Relaxed structures: HfZr2Se3Te3

In HfZr2Se3Te3, a fraction x of the Te atoms was replaced by S. Every composition used one cell of 9 atoms with 3 of these sites, and the atoms and the lattice relaxed.

HfZr2Se3Te3 (Cm), relaxed in rev-vdW-DF2 (VASP):
{"group": "Cm", "cell": {"a": 14.535, "b": 3.812, "c": 9.471, "beta": 108.0}, "sites": [["Hf", "2a", 0.1682, 0.5, 0.3321], ["Se", "2a", 0.0268, 0.5, 0.8103], ["Se", "2a", 0.1423, 0, 0.5154], ["Se", "2a", 0.1938, 0, 0.1464], ["Te", "2a", 0.2925, 0.5, 0.8685], ["Te", "2a", 0.3757, 0.5, 0.4653], ["Te", "2a", 0.4622, 0, 0.2001], ["Zr", "2a", 0.0051, 0, 0.9956], ["Zr", "2a", 0.3335, 0, 0.6662]]}

HfZr2Se3Te2S (Cm), relaxed in rev-vdW-DF2 (VASP):
{"group": "Cm", "cell": {"a": 14.362, "b": 3.789, "c": 9.365, "beta": 108.14}, "sites": [["Hf", "2a", 0.165, 0.5, 0.3347], ["S", "2a", 0.3135, 0.5, 0.8483], ["Se", "2a", 0.03, 0.5, 0.8098], ["Se", "2a", 0.139, 0, 0.5231], ["Se", "2a", 0.1922, 0, 0.1487], ["Te", "2a", 0.3737, 0.5, 0.4689], ["Te", "2a", 0.4559, 0, 0.1973], ["Zr", "2a", 0.0001, 0, 0.9915], ["Zr", "2a", 0.3305, 0, 0.6777]]}

HfZr2Se3TeS2 (Cm), relaxed in rev-vdW-DF2 (VASP):
{"group": "Cm", "cell": {"a": 14.137, "b": 3.73, "c": 8.925, "beta": 106.07}, "sites": [["Hf", "2a", 0.1736, 0.5, 0.3379], ["S", "2a", 0.3142, 0.5, 0.8538], ["S", "2a", 0.3534, 0.5, 0.4762], ["Se", "2a", 0.0307, 0.5, 0.7937], ["Se", "2a", 0.1384, 0, 0.5321], ["Se", "2a", 0.1961, 0, 0.1364], ["Te", "2a", 0.4599, 0, 0.2132], ["Zr", "2a", 0.0006, 0, 0.9899], ["Zr", "2a", 0.3332, 0, 0.6668]]}

HfZr2Se3S3 (Cm), relaxed in r2SCAN+D3(BJ) (VASP):
{"group": "Cm", "cell": {"a": 13.652, "b": 3.714, "c": 8.863, "beta": 105.49}, "sites": [["Hf", "2a", 0.1669, 0.5, 0.3335], ["S", "2a", 0.3094, 0.5, 0.8566], ["S", "2a", 0.3537, 0.5, 0.4782], ["S", "2a", 0.478, 0, 0.1912], ["Se", "2a", 0.0317, 0.5, 0.8033], ["Se", "2a", 0.1315, 0, 0.5272], ["Se", "2a", 0.2001, 0, 0.1395], ["Zr", "2a", 0.332, 0, 0.667], ["Zr", "2a", 0.4968, 0.5, 0.0035]]}

HfZr2Se3S3 (Cm), relaxed in rev-vdW-DF2 (VASP):
{"group": "Cm", "cell": {"a": 13.589, "b": 3.701, "c": 8.82, "beta": 105.42}, "sites": [["Hf", "2a", 0.167, 0.5, 0.3334], ["S", "2a", 0.3077, 0.5, 0.8576], ["S", "2a", 0.3557, 0.5, 0.4768], ["S", "2a", 0.4762, 0, 0.193], ["Se", "2a", 0.0335, 0.5, 0.8021], ["Se", "2a", 0.13, 0, 0.5296], ["Se", "2a", 0.2015, 0, 0.1366], ["Zr", "2a", 0.3323, 0, 0.6669], ["Zr", "2a", 0.4961, 0.5, 0.0039]]}
